Relaxed structures: H4NI

In H4NI, every H atom was replaced by Li, Na or Cs. Each began in the structure of H4NI, and the atoms and the lattice relaxed within its symmetry.

H4NI (P4/nmm), relaxed in PBEsol+D3(BJ) (VASP):
{"group": "P4/nmm", "origin": 2, "cell": {"a": 5.934, "c": 4.246}, "sites": [["H", "8i", 0.1056, 0.75, 0.1421], ["I", "2c", 0.25, 0.25, 0.5325], ["N", "2a", 0.25, 0.75, 0]]}

Li4NI (P4/nmm), unstable to distortion according to a learned potential, relaxed in HSE06+D3 (VASP):
{"group": "P4/nmm", "origin": 2, "cell": {"a": 8.022, "c": 3.855}, "sites": [["I", "2c", 0.25, 0.25, 0.4527], ["Li", "8i", 0.0634, 0.75, 0.2592], ["N", "2a", 0.25, 0.75, 0]]}

Li4NI (P4/nmm), unstable to distortion according to a learned potential, relaxed in rVV10 (our DFT code):
{"group": "P4/nmm", "origin": 2, "cell": {"a": 8.099, "c": 3.97}, "sites": [["I", "2c", 0.25, 0.25, 0.4562], ["Li", "8i", 0.0629, 0.75, 0.2501], ["N", "2a", 0.25, 0.75, 0]]}

Li4NI (P4/nmm), unstable to distortion according to a learned potential, relaxed in r2SCAN+D3(BJ) (our DFT code):
{"group": "P4/nmm", "origin": 2, "cell": {"a": 8.028, "c": 3.877}, "sites": [["I", "2c", 0.25, 0.25, 0.4419], ["Li", "8i", 0.0631, 0.75, 0.2584], ["N", "2a", 0.25, 0.75, 0]]}

Li4NI (P4/nmm), unstable to distortion according to a learned potential, relaxed in PBEsol+D3(BJ) (VASP):
{"group": "P4/nmm", "origin": 2, "cell": {"a": 7.779, "c": 3.673}, "sites": [["I", "2c", 0.25, 0.25, 0.3465], ["Li", "8i", 0.0575, 0.75, 0.2774], ["N", "2a", 0.25, 0.75, 0]]}
